Relaxed structures: MoCu

In MoCu, every Mo atom was replaced by Nb or W. Each began in the structure of MoCu, and the atoms and the lattice relaxed within its symmetry.

MoCu (R-3m), unstable to distortion according to a learned potential, relaxed in PBEsol (VASP):
{"group": "R-3m", "cell": {"a": 2.643, "c": 13.557}, "sites": [["Cu", "3b", 0, 0, 0.5], ["Mo", "3a", 0, 0, 0]]}

NbCu (R-3m), held on the lattice of MoCu, relaxed in PBEsol (VASP):
{"group": "R-3m", "cell": {"a": 2.643, "c": 13.557}, "sites": [["Cu", "3b", 0, 0, 0.5], ["Nb", "3a", 0, 0, 0]]}
